Relaxed structures: InAlSb2

Biaxial strain was applied to InAlSb2 in the (0001) plane. Positive strain is tensile. Indices refer to the conventional cell of the ordered crystal (P3m1). On the cubic axes of the simpler crystal in which Al and In aren't told apart, (0001) is of the type {111}. The atoms and the rest of the lattice relaxed, so that the only stress is the imposed one.

InAlSb2 (P3m1), -0.5% biaxial strain in the (0001) plane, relaxed in PBEsol (GPAW):
{"group": "P3m1", "cell": {"a": 4.449, "c": 21.951}, "sites": [["Al", "1a", 0, 0, 0.005], ["Al", "1a", 0, 0, 0.4979], ["Al", "1b", "1/3", "2/3", 0.1646], ["In", "1b", "1/3", "2/3", 0.6634], ["In", "1c", "2/3", "1/3", 0.3301], ["In", "1c", "2/3", "1/3", 0.8374], ["Sb", "1a", 0, 0, 0.377], ["Sb", "1a", 0, 0, 0.8841], ["Sb", "1b", "1/3", "2/3", 0.043], ["Sb", "1b", "1/3", "2/3", 0.5354], ["Sb", "1c", "2/3", "1/3", 0.2022], ["Sb", "1c", "2/3", "1/3", 0.7101]]}

InAlSb2 (P3m1), -1% biaxial strain in the (0001) plane, relaxed in PBEsol (GPAW):
{"group": "P3m1", "cell": {"a": 4.427, "c": 22.017}, "sites": [["Al", "1a", 0, 0, 0.0048], ["Al", "1a", 0, 0, 0.4977], ["Al", "1b", "1/3", "2/3", 0.1644], ["In", "1b", "1/3", "2/3", 0.6631], ["In", "1c", "2/3", "1/3", 0.3298], ["In", "1c", "2/3", "1/3", 0.8371], ["Sb", "1a", 0, 0, 0.3772], ["Sb", "1a", 0, 0, 0.8844], ["Sb", "1b", "1/3", "2/3", 0.0432], ["Sb", "1b", "1/3", "2/3", 0.5356], ["Sb", "1c", "2/3", "1/3", 0.2024], ["Sb", "1c", "2/3", "1/3", 0.7104]]}

InAlSb2 (P3m1), -1.5% biaxial strain in the (0001) plane, relaxed in PBEsol (GPAW):
{"group": "P3m1", "cell": {"a": 4.404, "c": 22.084}, "sites": [["Al", "1a", 0, 0, 0.0047], ["Al", "1a", 0, 0, 0.4975], ["Al", "1b", "1/3", "2/3", 0.1642], ["In", "1b", "1/3", "2/3", 0.6628], ["In", "1c", "2/3", "1/3", 0.3295], ["In", "1c", "2/3", "1/3", 0.8369], ["Sb", "1a", 0, 0, 0.3774], ["Sb", "1a", 0, 0, 0.8847], ["Sb", "1b", "1/3", "2/3", 0.0434], ["Sb", "1b", "1/3", "2/3", 0.5358], ["Sb", "1c", "2/3", "1/3", 0.2026], ["Sb", "1c", "2/3", "1/3", 0.7106]]}

InAlSb2 (P3m1), -1.5% biaxial strain in the (0001) plane, other dimensions held, relaxed in PBEsol (GPAW):
{"group": "P3m1", "cell": {"a": 4.404, "c": 21.886}, "sites": [["Al", "1a", 0, 0, 0.005], ["Al", "1a", 0, 0, 0.4977], ["Al", "1b", "1/3", "2/3", 0.1644], ["In", "1b", "1/3", "2/3", 0.663], ["In", "1c", "2/3", "1/3", 0.3297], ["In", "1c", "2/3", "1/3", 0.8371], ["Sb", "1a", 0, 0, 0.3772], ["Sb", "1a", 0, 0, 0.8845], ["Sb", "1b", "1/3", "2/3", 0.0432], ["Sb", "1b", "1/3", "2/3", 0.5354], ["Sb", "1c", "2/3", "1/3", 0.2023], ["Sb", "1c", "2/3", "1/3", 0.7103]]}
